Relaxed structures from a DFT study of interstitial Ru in Cu2O (Pn-3m)

They can include metastable forms and reference structures, such as a clean host or a free molecule. Learned potentials proposed many of the starting structures, and made any amorphous part.

A periodic cell (Cu36O18Ru, charge +1, atomic moments summing to 3 μB), relaxed in r2SCAN:
55
Lattice="0 -4.2466 -8.4931 -8.4931 0 4.2466 -4.2466 8.4931 0" pbc="T T T"
O -3.41 1.245 -7.254
Cu -4.149 -2.057 -6.519
Cu -6.411 4.276 -6.323
Cu -4.46 2.268 -6.164
Cu -2.352 0.199 -5.999
O -1.193 -1.164 -5.447
O -5.252 -1.062 -5.412
O -9.537 3.056 -5.186
O -5.514 3.279 -5.069
Cu -8.412 -0.217 -4.445
Cu -2.159 -2.184 -4.282
Cu -6.269 -2.144 -4.323
Cu -2.214 2.089 -4.258
Cu -4.298 -0.013 -4.22
Cu -6.547 2.058 -4.156
Cu -8.49 4.187 -4.197
Cu -10.785 2.321 -4.051
Cu -4.262 4.224 -4.109
O -7.376 -3.166 -3.266
O -7.597 0.888 -3.202
O -7.421 5.265 -3.176
O -3.2 1 -3.14
Cu -8.648 -2.135 -2.397
Cu -6.423 -0.114 -2.194
Cu -2.084 -0.111 -2.157
Cu -8.507 6.316 -2.15
Cu -8.624 1.994 -2.143
Cu -6.378 4.204 -2.107
Cu -10.638 4.264 -2.133
Cu -4.177 6.229 -2.064
Cu -4.075 2.149 -1.984
O -5.321 -1.113 -1.108
O -9.63 3.123 -1.093
O -5.277 7.314 -1.067
O -5.29 3.191 -1.045
Ru -1.861 1.872 -0.302
Cu -8.438 -0.29 -0.197
Cu -4.192 -0.048 -0.106
Cu -6.266 1.936 -0.148
Cu -8.553 4.204 -0.066
Cu -10.547 6.264 -0.01
Cu -6.457 6.351 -0.025
Cu -2.428 4.122 0.166
Cu -4.738 4.497 0.185
O -7.17 0.626 0.756
O -3.132 1.019 0.963
O -7.509 5.259 1.028
O -11.561 5.213 1.12
Cu -8.198 1.679 1.818
Cu -10.418 4.018 1.951
Cu -6.229 -0.252 2.052
Cu -6.407 4.247 2.113
Cu -8.53 6.236 2.197
O -9.136 2.909 2.736
Cu -12.691 8.454 4.189

A periodic cell (Cu36O18Ru, charge +1, atomic moments summing to 3 μB), relaxed in r2SCAN:
55
Lattice="0 -4.2466 -8.4931 -8.4931 0 4.2466 -4.2466 8.4931 0" pbc="T T T"
O -3.162 1.042 -7.365
O -3.172 -3.237 -7.11
Cu -6.764 3.396 -6.64
Cu -4.346 -2.012 -6.393
Cu -2.107 -0.069 -6.33
Cu -4.234 2.181 -6.348
O -5.508 -0.774 -5.658
O -1.012 -1.097 -5.252
O -5.318 3.295 -5.328
O -9.666 3.413 -5.127
Cu -6.318 -1.862 -4.388
Cu -4.399 0.019 -4.413
Cu -8.17 -3.965 -4.281
Cu -2.302 1.923 -4.287
Cu -6.355 2.152 -4.312
Cu -4.197 4.316 -4.319
Cu -8.589 -0.108 -4.157
Cu -1.958 -2.194 -4.118
Cu -10.677 2.259 -4.092
Cu -8.419 4.288 -4.106
O -7.379 1.005 -3.278
O -3.343 0.888 -3.164
O -7.146 -2.948 -3.123
O -7.209 5.185 -3.082
Cu -4.112 -2.043 -2.356
Cu -6.231 0.045 -2.174
Cu -2.031 0.024 -2.21
Cu -8.536 1.946 -2.2
Cu -4.295 2.114 -2.166
Cu -4 6.516 -2.237
Cu -8.304 -2.007 -2.052
Cu -10.547 4.24 -2.124
O -0.643 -0.706 -1.255
O -9.706 2.907 -1.162
O -5.283 3.306 -1.206
Cu -6.707 4.64 -1.193
O -5.099 -1.001 -1.088
Cu -6.287 2.193 -0.13
Cu -4.221 4.316 -0.058
Cu -10.648 6.448 -0.123
Cu -8.373 0.001 -0.036
Cu -4.247 0.279 0.048
Cu -5.644 6.547 -0.043
Cu -2.168 2.036 0.245
Cu -8.832 3.744 0.23
Ru -8.106 6.203 0.209
O -7.388 1.2 0.978
O -11.562 5.277 1.021
O -8.128 4.798 1.601
Cu -6.171 4.841 1.582
Cu -6.332 0.222 2.149
Cu -8.573 2.05 2.158
Cu -10.735 4.087 2.194
Cu -8.842 6.17 2.651
O -9.675 3.031 3.305

A periodic cell (Cu36O18Ru, charge +1, atomic moments summing to 1 μB), relaxed in r2SCAN:
55
Lattice="0 -4.2466 -8.4931 -8.4931 0 4.2466 -4.2466 8.4931 0" pbc="T T T"
O -3.41 1.246 -7.256
Cu -4.149 -2.059 -6.519
Cu -6.409 4.278 -6.325
Cu -4.46 2.268 -6.164
Cu -2.351 0.195 -6.005
O -1.193 -1.162 -5.442
O -5.253 -1.062 -5.414
O -9.535 3.056 -5.186
O -5.514 3.279 -5.069
Cu -8.415 -0.222 -4.445
Cu -2.159 -2.182 -4.278
Cu -6.265 -2.146 -4.322
Cu -2.216 2.087 -4.262
Cu -4.299 -0.016 -4.221
Cu -6.545 2.057 -4.155
Cu -8.489 4.187 -4.197
Cu -10.786 2.324 -4.052
Cu -4.262 4.224 -4.109
O -7.373 -3.168 -3.266
O -7.598 0.885 -3.204
O -7.422 5.266 -3.175
O -3.202 0.998 -3.145
Cu -8.663 -2.134 -2.411
Cu -6.424 -0.115 -2.194
Cu -2.085 -0.104 -2.151
Cu -8.624 1.992 -2.144
Cu -6.38 4.206 -2.106
Cu -10.637 4.264 -2.134
Cu -4.177 6.232 -2.065
Cu -8.508 6.316 -2.148
Cu -4.059 2.153 -1.968
O -5.32 -1.112 -1.105
O -9.63 3.122 -1.094
O -5.277 7.317 -1.066
O -5.294 3.191 -1.045
Ru -1.857 1.85 -0.307
Cu -8.437 -0.288 -0.196
Cu -4.19 -0.044 -0.107
Cu -6.27 1.936 -0.149
Cu -8.554 4.204 -0.065
Cu -10.548 6.263 -0.009
Cu -6.456 6.351 -0.026
Cu -2.422 4.126 0.16
Cu -4.732 4.492 0.182
O -7.171 0.628 0.759
O -3.131 1.022 0.963
O -7.509 5.26 1.028
O -11.561 5.212 1.122
Cu -8.199 1.681 1.821
Cu -10.418 4.018 1.953
Cu -6.229 -0.252 2.052
Cu -6.409 4.246 2.112
Cu -8.53 6.236 2.197
O -9.143 2.904 2.743
Cu -12.694 8.462 4.187

A periodic cell (Cu36O18Ru, atomic moments summing to 2 μB), relaxed in r2SCAN:
55
Lattice="0 -4.2466 -8.4931 -8.4931 0 4.2466 -4.2466 8.4931 0" pbc="T T T"
O -2.908 0.901 -7.387
Ru -1.653 -0.42 -6.492
Cu -6.244 4.153 -6.499
Cu -3.92 -2.026 -6.35
Cu -6.258 0.016 -6.406
Cu -3.988 1.973 -6.317
O -5.118 -0.963 -5.377
O -5.078 3.191 -5.438
O -9.523 3.204 -5.339
Cu -6.193 -2.164 -4.536
Cu -1.918 -2.293 -4.429
Cu -2.526 0.141 -4.403
Cu -6.309 2.312 -4.376
Cu -8.45 0.049 -4.339
Cu -8.465 4.316 -4.308
Cu -4.116 4.284 -4.292
Cu -10.46 2.051 -4.24
Cu -4.814 0.319 -4.012
O -7.205 -3.41 -3.657
O -7.463 1.304 -3.367
O -7.439 5.458 -3.282
O -3.33 1.305 -3.033
Cu -8.23 -2.401 -2.529
Cu -4.313 -1.956 -2.276
Cu -10.521 4.214 -2.333
Cu -6.503 0.241 -2.181
Cu -8.568 2.195 -2.155
Cu -4.274 6.343 -2.194
Cu -6.452 4.445 -2.101
Cu -2.3 0.167 -1.951
Cu -4.438 2.336 -2.011
O -5.447 -0.94 -1.213
O -5.45 7.368 -1.222
O -8.966 -1.541 -1.118
O -9.577 3.318 -1.053
O -5.456 3.415 -0.935
Cu -8.578 0.349 -0.382
Cu -4.33 -0.017 -0.056
Cu -2.043 2.018 -0.007
Cu -6.465 2.191 0.013
Cu -8.474 4.335 -0.013
Cu -10.569 6.426 -0.044
Cu -6.432 6.371 -0.047
Cu -4.151 4.232 0.093
Cu -10.66 2.488 0.218
O -3.169 0.928 1.008
O -7.448 0.992 0.996
O -7.386 5.309 1.095
O -11.582 5.357 1.065
Cu -6.34 -0.064 2.008
Cu -8.496 2.083 2.043
Cu -10.55 4.275 2.14
Cu -8.456 6.398 2.104
O -9.51 3.138 3.157
Cu -12.725 8.348 3.969

A periodic cell (Cu36O18Ru, atomic moments summing to 2 μB), relaxed in r2SCAN:
55
Lattice="0 -4.2466 -8.4931 -8.4931 0 4.2466 -4.2466 8.4931 0" pbc="T T T"
O -3.016 1.078 -7.217
Cu -1.933 -0.2 -6.464
Cu -6.424 4.165 -6.401
Cu -4.212 -2.024 -6.282
Cu -6.389 0.054 -6.273
Cu -4.171 2.063 -6.189
O -0.87 -1.339 -5.464
O -9.694 3.141 -5.384
O -5.389 3.101 -5.302
O -5.188 -0.878 -5.22
Cu -2.019 -2.591 -4.534
Cu -8.496 0.042 -4.251
Cu -8.607 4.156 -4.312
Cu -6.167 -2.096 -4.248
Cu -10.561 2.1 -4.157
Cu -6.439 2.054 -4.212
Cu -4.311 4.182 -4.248
Cu -1.725 -0.329 -3.961
Cu -4.268 0.148 -3.97
Cu -2.311 2.166 -3.977
O -7.146 -3.347 -3.326
O -7.511 5.219 -3.323
O -7.402 0.97 -3.089
O -3.528 1.393 -2.786
Cu -4.488 6.61 -2.382
Cu -8.196 -2.307 -2.246
Cu -4.052 -2.003 -2.184
Cu -6.3 -0.149 -2.115
Cu -10.547 4.043 -2.123
Cu -6.532 4.366 -2.052
Cu -8.51 1.96 -1.99
Ru -2.292 0.158 -1.758
Cu -4.484 2.52 -1.757
O -5.233 -1.156 -0.995
O -9.638 2.974 -0.931
O -5.295 7.395 -0.874
O -5.531 3.592 -0.734
Cu -7.947 -0.218 -0.246
Cu -10.625 6.267 -0.033
Cu -6.532 6.381 0.04
Cu -4.222 -0.069 0.131
Cu -2.136 2.194 0.052
Cu -8.615 4.13 0.079
Cu -6.482 2.322 0.184
Cu -4.242 4.429 0.255
O -11.834 5.364 1.037
O -7.506 1.101 1.053
O -3.212 1.117 1.141
O -7.526 5.228 1.091
Cu -6.457 0.035 2.094
Cu -8.727 2.068 2.108
Cu -8.598 6.315 2.104
Cu -10.76 4.376 2.167
O -9.637 3.324 3.179
Cu -8.605 0.359 4.122

A periodic cell (Cu36O18Ru, charge -1, atomic moments summing to 1.1 μB), relaxed in r2SCAN:
55
Lattice="0 -4.2466 -8.4931 -8.4931 0 4.2466 -4.2466 8.4931 0" pbc="T T T"
Cu -2.394 -2.31 -7.704
O -3.33 0.842 -7.388
Cu -2.101 -0.121 -6.412
Cu -4.351 1.939 -6.338
Cu -6.724 4.051 -6.257
Cu -6.352 0.012 -6.167
Cu -4.431 -2.172 -6.06
O -5.421 3.095 -5.362
O -0.96 -1.072 -5.297
O -9.727 3.028 -5.222
O -5.226 -0.876 -4.996
Cu -4.332 4.191 -4.364
Cu -2.098 -2.142 -4.29
Cu -6.45 -2.038 -4.218
Cu -8.507 -0.021 -4.196
Cu -10.764 1.914 -4.188
Cu -6.451 2.097 -4.16
Cu -8.706 4.204 -4.214
Cu -4.492 0.503 -3.806
O -7.632 -3.229 -3.434
O -2.632 0.697 -3.387
O -7.588 5.379 -3.32
O -7.542 1.061 -3.048
Cu -8.588 -2.136 -2.291
Cu -10.798 4.298 -2.317
Cu -1.835 -0.518 -2.214
Cu -4.809 2.39 -2.242
Cu -4.231 -2.025 -2.119
Cu -8.602 2.255 -2.144
Cu -6.536 4.459 -2.118
Cu -4.135 6.299 -2.148
Cu -6.279 0.167 -2.001
Ru -2.251 2.031 -1.849
O -9.648 3.421 -1.166
O -5.149 -0.919 -0.979
O -5.42 3.709 -0.896
O -5.049 7.2 -0.852
Cu -4.017 0.668 -0.669
Cu -0.693 0.661 -0.328
Cu -3.489 3.752 -0.348
Cu -10.397 2.01 -0.216
Cu -8.312 0.009 -0.068
Cu -8.501 4.395 -0.057
Cu -10.561 6.51 -0.076
Cu -6.282 2.382 0.018
Cu -6.269 6.237 0.102
O -11.741 5.381 0.772
O -7.201 1.08 0.953
O -7.415 5.275 1.179
O -3.838 0.682 1.391
Cu -10.485 4.535 1.838
Cu -8.17 2.291 1.971
Cu -6.331 -0.073 2.095
Cu -8.54 6.285 2.245
O -9.349 3.45 2.848

A periodic cell (Cu36O18Ru, charge -1, atomic moments summing to 1 μB), relaxed in r2SCAN:
55
Lattice="0 -4.2466 -8.4931 -8.4931 0 4.2466 -4.2466 8.4931 0" pbc="T T T"
Cu -4.232 4.143 -8.427
O -3.035 1.159 -7.074
Cu -4.157 -2.195 -6.492
Cu -6.375 4.177 -6.393
Cu -1.933 -0.03 -6.205
Cu -4.31 2.133 -6.137
O -5.355 -1.159 -5.494
O -0.899 -1.165 -5.172
O -5.57 3.058 -5.188
Cu -6.411 -2.153 -4.356
Cu -4.162 -0.254 -4.424
Cu -8.488 -0.192 -4.367
Cu -4.286 4.193 -4.43
Cu -8.782 4.281 -4.408
Cu -2.109 -2.24 -4.27
Cu -10.727 2.194 -4.11
O -2.861 0.644 -3.484
O -7.473 1 -3.408
O -7.669 5.311 -3.371
Cu -6.108 2.455 -3.264
O -7.419 -3.204 -3.224
Cu -4.426 -2.091 -2.269
Cu -6.36 -0.02 -2.293
Cu -4.074 1.535 -2.334
Cu -8.485 2.059 -2.266
Cu -1.934 -0.282 -2.218
Cu -4.087 6.4 -2.196
Cu -10.649 4.227 -2.099
Cu -8.385 -2.214 -2.028
Ru -4.527 3.885 -1.847
Cu -6.981 4.497 -1.835
O -5.371 -1.057 -1.074
O -9.467 3.182 -1.131
O -5.223 7.265 -0.988
Cu -5.871 1.888 -0.709
Cu -3.03 2.512 -0.368
O -5.902 3.855 -0.415
Cu -4.152 0.007 -0.111
Cu -8.296 0.063 -0.057
Cu -10.377 1.967 -0.079
Cu -10.617 6.23 -0.064
Cu -8.643 4.317 0.096
Cu -6.457 6.452 0.154
Cu -4.449 4.486 0.615
O -7.182 1.33 0.7
O -3.006 1.048 0.949
O -11.629 5.1 1.045
O -7.603 5.415 1.192
Cu -6.465 0.138 1.901
Cu -8.343 2.151 1.925
Cu -10.421 3.981 2.02
Cu -8.806 6.415 2.113
Cu -6.522 4.263 2.168
O -9.921 7.47 3.094
O -9.507 2.843 3.189

A periodic cell (Cu36O18Ru, charge -2), relaxed in r2SCAN:
55
Lattice="0 -4.2466 -8.4931 -8.4931 0 4.2466 -4.2466 8.4931 0" pbc="T T T"
O -3.139 1.026 -7.423
Cu -4.149 -1.97 -6.46
Cu -4.684 2 -6.399
Cu -2.134 -0.094 -6.304
Cu -6.158 4.344 -6.19
O -5.301 -0.801 -5.608
O -9.22 3.149 -5.325
O -0.981 -1.004 -5.146
O -5.149 3.338 -5.054
Cu -6.486 -1.765 -4.552
Cu -10.548 2.008 -4.55
Cu -3.258 4.045 -4.611
Cu -8.576 0.034 -4.518
Cu -2.186 -2.078 -4.265
Cu -4.298 0.043 -4.28
Cu -6.245 2.163 -4.224
Cu -1.979 1.758 -3.809
O -7.794 -2.708 -3.693
Cu -12.287 3.729 -3.735
O -7.334 0.909 -3.444
Cu -8.925 3.86 -3.352
O -7.602 5.357 -3.363
O -3.345 0.876 -2.909
Cu -10.78 5.082 -2.356
Cu -8.594 -1.879 -2.27
Cu -4.321 -2.032 -2.199
Cu -6.282 -0.015 -2.223
Cu -6.57 4.33 -2.215
Cu -8.146 1.765 -2.003
Cu -4.374 2.121 -2.012
Ru -10.648 2.533 -2.033
Cu -4.301 6.466 -1.961
Cu -2.106 -0.031 -1.858
O -5.464 3.315 -1.111
O -5.245 -0.917 -0.99
O -5.228 7.519 -0.752
Cu -9.167 4.449 -0.698
O -9.112 2.485 -0.587
Cu -4.355 4.385 -0.05
Cu -10.721 6.466 -0.065
Cu -6.32 2.121 0.038
Cu -2.181 2.24 0.014
Cu -6.456 6.326 0.003
Cu -4.134 0.065 0.115
Cu -8.347 -0.026 0.226
O -7.782 5.151 0.624
O -11.949 5.48 0.987
O -3.016 1.083 1.193
O -7.242 1.069 1.266
Cu -6.544 4.335 1.777
Cu -8.523 6.277 1.898
Cu -10.875 4.41 2.049
Cu -8.512 2.144 2.133
Cu -6.075 -0.01 2.199
O -9.773 3.246 2.991

A periodic cell (Cu36O18Ru, charge -3, atomic moments summing to 1.1 μB), relaxed in r2SCAN:
55
Lattice="0 -4.2466 -8.4931 -8.4931 0 4.2466 -4.2466 8.4931 0" pbc="T T T"
O -3.488 1.209 -7.266
Cu -2.389 -0.03 -6.386
Cu -6.552 4.34 -6.354
Cu -4.36 -2.176 -6.336
Cu -6.209 0.109 -6.292
Cu -4.54 2.278 -6.257
O -1.189 -1.204 -5.587
O -9.605 3.126 -5.175
O -5.514 3.362 -5.161
O -5.363 -1.154 -5.142
Cu -7.195 -2.006 -4.841
Cu -2.04 -2.23 -4.315
Cu -4.244 -0.085 -4.185
Cu -6.478 2.087 -4.226
Cu -8.39 4.112 -4.202
Cu -4.255 4.285 -4.182
Cu -8.943 0 -4.082
Cu -10.78 2.174 -4.078
O -7.306 -3.292 -3.248
O -7.504 0.911 -3.246
O -7.211 5.122 -3.19
O -3.16 0.924 -3.125
Cu -8.504 -2.238 -2.342
Cu -6.311 -0.177 -2.324
Cu -8.632 1.962 -2.182
Cu -2.027 -0.164 -2.058
Cu -10.616 4.12 -2.13
Cu -8.252 6.199 -2.133
Cu -4.242 1.936 -2.023
Cu -6.306 4.027 -2.018
O -5.178 -1.205 -1.256
O -9.664 2.996 -1.058
O -5.225 7.118 -1.056
Cu -1.264 2.02 -0.867
O -5.309 2.966 -0.919
Cu -8.259 -0.319 -0.518
Cu -8.49 4.278 -0.288
Cu -10.478 6.203 -0.16
Cu -4.163 -0.121 -0.108
O -2.185 3.52 -0.079
Cu -6.423 6.276 0.016
O -6.803 0.569 0.246
Cu -4.403 4.172 0.186
Cu -6.62 2.547 0.469
Cu -10.195 2.258 0.772
O -3.334 1.06 1.007
O -11.543 5.262 1.036
O -7.535 5.295 1.111
Ru -8.179 0.986 1.702
Cu -12.476 6.868 1.675
Cu -5.991 -0.276 1.754
Cu -8.475 3.468 1.993
Cu -8.589 6.231 2.286
Cu -10.898 4.291 2.487
Cu -12.676 8.378 4.133

A periodic cell (Cu36O18Ru, atomic moments summing to 2 μB), relaxed in r2SCAN:
55
Lattice="0 -4.2466 -8.4931 -8.4931 0 4.2466 -4.2466 8.4931 0" pbc="T T T"
O -3.188 1.117 -7.451
Cu -4.171 -1.935 -6.459
Cu -4.6 2.05 -6.437
Cu -2.197 -0.073 -6.338
Cu -6.217 4.365 -6.244
O -5.288 -0.764 -5.58
O -9.306 3.164 -5.322
O -1.06 -0.983 -5.155
O -5.178 3.319 -5.169
Cu -10.605 2.029 -4.561
Cu -3.311 4.021 -4.631
Cu -6.449 -1.747 -4.528
Cu -8.566 0.045 -4.479
Cu -6.251 2.155 -4.282
Cu -2.218 -2.091 -4.244
Cu -4.262 0.016 -4.241
Cu -1.958 1.761 -3.798
Cu -12.304 3.892 -3.819
O -7.741 -2.668 -3.625
O -7.332 0.947 -3.419
Cu -8.937 3.876 -3.428
O -7.589 5.312 -3.307
O -3.268 0.82 -2.889
Cu -10.742 5.102 -2.318
Cu -4.298 -2.066 -2.167
Cu -8.612 -1.855 -2.233
Cu -6.27 -0.005 -2.231
Cu -6.537 4.269 -2.2
Cu -8.117 1.801 -1.977
Cu -4.317 2.07 -2.023
Ru -10.572 2.54 -1.998
Cu -4.295 6.397 -2.011
Cu -2.068 -0.117 -1.825
O -5.415 3.255 -1.127
O -5.258 -0.952 -1.008
O -5.182 7.406 -0.741
O -9.136 2.553 -0.608
Cu -9.15 4.508 -0.598
Cu -4.349 4.353 -0.054
Cu -10.715 6.468 -0.056
Cu -6.313 2.106 0.026
Cu -2.184 2.25 0.012
Cu -6.47 6.284 -0.002
Cu -4.153 0.047 0.097
Cu -8.394 -0.045 0.216
O -7.779 5.159 0.69
O -11.91 5.432 0.953
O -7.292 1.073 1.22
O -3.075 1.113 1.164
Cu -6.542 4.334 1.814
Cu -8.548 6.296 1.931
Cu -10.835 4.372 2.024
Cu -8.497 2.152 2.149
Cu -6.158 -0.004 2.189
O -9.739 3.249 3.014

A periodic cell (Cu36O18Ru, atomic moments summing to 2 μB), relaxed in r2SCAN:
55
Lattice="0 -4.2466 -8.4931 -8.4931 0 4.2466 -4.2466 8.4931 0" pbc="T T T"
O -3.443 1.211 -7.258
Cu -4.146 -2.04 -6.564
Cu -6.366 4.338 -6.38
Cu -4.492 2.247 -6.176
Cu -2.365 0.18 -6.008
O -1.168 -1.151 -5.453
O -5.311 -1.117 -5.457
O -9.544 3.049 -5.13
O -5.544 3.29 -5.106
Cu -8.424 -0.244 -4.374
Cu -6.254 -2.204 -4.309
Cu -2.15 -2.16 -4.291
Cu -4.341 -0.069 -4.282
Cu -2.264 2.036 -4.233
Cu -6.56 2.071 -4.169
Cu -8.505 4.207 -4.167
Cu -4.285 4.214 -4.131
Cu -10.799 2.282 -4.028
O -7.321 -3.238 -3.222
O -7.589 0.913 -3.176
O -3.284 0.93 -3.168
O -7.431 5.309 -3.18
Cu -8.59 -2.155 -2.37
Cu -6.415 -0.1 -2.179
Cu -2.09 -0.124 -2.193
Cu -8.593 1.998 -2.074
Cu -10.587 4.213 -2.083
Cu -6.426 4.209 -2.114
Cu -4.191 6.23 -2.097
Cu -8.502 6.359 -2.132
Cu -4.012 2.199 -1.971
O -5.298 -1.069 -1.074
O -5.337 3.196 -1.064
O -5.266 7.324 -1.08
O -9.621 3.082 -1
Ru -1.752 1.917 -0.395
Cu -8.436 -0.286 -0.175
Cu -4.128 0.022 -0.141
Cu -6.273 1.928 -0.146
Cu -8.568 4.247 -0.04
Cu -10.54 6.282 -0.014
Cu -6.455 6.394 -0.017
Cu -2.482 4.083 0.15
Cu -4.787 4.497 0.171
O -7.142 0.601 0.776
O -3.06 1.104 0.908
O -7.519 5.316 1.041
O -11.58 5.217 1.08
Cu -8.223 1.596 1.857
Cu -10.484 3.977 1.943
Cu -6.209 -0.274 2.079
Cu -6.435 4.257 2.105
Cu -8.546 6.26 2.227
O -9.049 2.985 2.661
Cu -12.666 8.429 4.208

A periodic cell (Cu36O18Ru, charge -1, atomic moments summing to 1 μB), relaxed in r2SCAN:
55
Lattice="0 -4.2466 -8.4931 -8.4931 0 4.2466 -4.2466 8.4931 0" pbc="T T T"
O -3.213 1.057 -7.403
Cu -4.174 -1.94 -6.449
Cu -4.608 2.029 -6.395
Cu -2.19 -0.086 -6.299
Cu -6.196 4.357 -6.215
O -5.307 -0.766 -5.588
O -9.266 3.132 -5.304
O -1.006 -0.99 -5.163
O -5.176 3.31 -5.123
Cu -3.293 4.051 -4.64
Cu -6.478 -1.752 -4.545
Cu -8.589 0.032 -4.497
Cu -10.585 1.985 -4.542
Cu -2.187 -2.079 -4.263
Cu -4.28 0.025 -4.249
Cu -6.266 2.152 -4.245
Cu -1.957 1.752 -3.799
Cu -12.224 3.798 -3.811
O -7.777 -2.696 -3.678
O -7.353 0.919 -3.422
Cu -8.921 3.877 -3.372
O -7.594 5.351 -3.35
O -3.303 0.849 -2.893
Cu -8.603 -1.876 -2.267
Cu -10.751 5.104 -2.349
Cu -4.299 -2.035 -2.19
Cu -6.287 -0.027 -2.229
Cu -6.559 4.322 -2.214
Cu -8.146 1.782 -1.989
Cu -4.352 2.095 -2.023
Ru -10.615 2.542 -1.996
Cu -4.291 6.429 -1.977
Cu -2.079 -0.054 -1.824
O -5.456 3.282 -1.136
O -5.24 -0.925 -0.998
O -5.197 7.467 -0.736
O -9.116 2.527 -0.601
Cu -9.158 4.486 -0.648
Cu -4.326 4.354 -0.099
Cu -10.714 6.473 -0.068
Cu -6.315 2.114 0.031
Cu -2.181 2.246 0.014
Cu -6.469 6.314 -0.009
Cu -4.139 0.066 0.114
Cu -8.359 -0.039 0.221
O -7.78 5.16 0.651
O -11.927 5.462 0.964
O -7.249 1.062 1.245
O -3.05 1.115 1.192
Cu -6.557 4.332 1.795
Cu -8.535 6.287 1.915
Cu -10.866 4.393 2.044
Cu -8.497 2.136 2.14
Cu -6.104 -0.027 2.197
O -9.758 3.236 2.989

A periodic cell (Cu80O40Ru, charge +2), relaxed in r2SCAN:
121
Lattice="4.2466 8.4931 8.4931 8.4931 -4.2466 8.4931 4.2466 8.4931 -8.4931" pbc="T T T"
Cu 6.418 6.355 -4.233
Cu 4.321 8.531 -4.236
Cu 6.38 10.645 -4.237
O 5.337 5.294 -3.196
O 5.391 9.549 -3.144
Cu 2.173 4.302 -2.175
Cu 6.355 4.199 -2.131
Cu 8.499 6.295 -2.148
Cu 4.306 6.367 -2.121
Cu 6.431 8.455 -2.089
Cu 8.56 10.557 -2.105
Cu 6.431 12.732 -2.144
O 3.168 3.235 -1.067
O 7.447 7.326 -1.052
O 7.482 11.65 -1.104
Cu 6.347 2.126 0.049
Cu 8.428 4.206 -0.002
Cu 4.228 4.293 -0.009
Cu 6.339 6.343 0.033
Cu 8.462 8.424 0.008
Cu 6.378 10.647 -0.034
Cu 10.609 10.558 0.014
Cu 8.498 12.707 0.003
Cu 10.596 6.304 0.059
Cu 1.976 2.485 0.159
Cu 12.41 4.378 0.155
O 9.473 9.547 1.049
O 5.279 9.652 1.048
O 5.285 1.07 1.105
O 5.245 5.336 1.11
O 9.475 5.266 1.075
O 9.569 13.764 1.05
O 0.979 1.162 1.158
Cu 4.149 2.134 2.099
Cu 8.464 2.132 2.121
Cu 6.298 4.245 2.143
Cu 10.623 4.263 2.103
Cu 4.179 6.443 2.111
Cu 8.4 6.353 2.095
Cu 6.309 8.535 2.08
Cu 8.442 10.628 2.119
Cu 6.393 12.786 2.13
Cu 8.56 14.912 2.081
Cu 12.641 6.472 2.223
Cu 10.514 8.545 2.175
Cu 10.567 12.705 2.163
Cu 2.018 0.196 2.463
O 11.766 3.264 3.143
O 7.337 7.433 3.138
O 3.198 -1.024 3.225
O 3.127 3.248 3.162
O 7.352 3.154 3.173
O 7.413 11.698 3.2
O 11.605 7.559 3.273
O 11.584 11.632 3.252
Cu 8.531 0.028 4.243
Cu 10.706 2.169 4.184
Cu 8.485 4.172 4.189
Cu 4.237 4.252 4.246
Cu 6.336 6.352 4.236
Cu 10.617 6.362 4.24
Cu 8.399 8.453 4.234
Cu 6.317 10.651 4.236
Cu 8.497 12.744 4.248
Cu 12.693 12.701 4.249
Cu 4.307 -0.056 4.317
Cu 6.382 2.069 4.294
Cu 12.734 8.572 4.305
Cu 10.512 10.566 4.304
O 9.627 1.114 5.238
O 9.619 5.181 5.216
O 5.349 5.251 5.33
O 5.286 9.531 5.26
O 9.458 9.467 5.347
O 13.876 9.584 5.319
O 13.805 13.753 5.26
O 5.395 0.971 5.386
Cu 6.475 8.321 6.023
Cu 10.701 4.183 6.31
Cu 8.596 6.284 6.262
Cu 14.868 12.68 6.307
Cu 8.539 -2.207 6.449
Cu 8.552 2.1 6.355
Cu 6.409 4.176 6.387
Cu 4.335 6.367 6.399
Cu 12.82 6.382 6.391
Cu 10.6 8.467 6.386
Cu 8.428 10.568 6.411
Cu 12.775 10.605 6.382
Cu 6.438 -0.102 6.452
O 7.517 7.349 7.326
O 7.461 3.098 7.447
O 11.749 3.189 7.435
O 11.754 7.472 7.416
O 11.649 11.617 7.421
O 15.945 11.676 7.4
O 7.485 -1.156 7.539
Cu 6.508 6.025 8.314
Cu 8.832 8.377 8.334
Cu 8.49 4.248 8.445
Cu 10.631 6.437 8.433
Cu 8.498 0.012 8.535
Cu 10.618 2.183 8.476
Cu 12.764 4.305 8.478
Ru 6.369 8.498 8.483
Cu 12.805 8.528 8.497
Cu 14.884 10.613 8.452
O 9.515 1.163 9.54
O 9.497 5.409 9.45
O 13.83 9.61 9.57
Cu 10.542 4.351 10.534
Cu 8.447 6.464 10.539
Cu 10.574 0.08 10.589
Cu 8.419 2.159 10.63
Cu 12.716 6.434 10.632
Cu 10.613 8.553 10.681
O 11.582 3.28 11.604
O 11.666 7.47 11.725
Cu 10.596 2.186 12.7
Cu 12.667 4.317 12.664
Cu 10.612 6.364 12.737
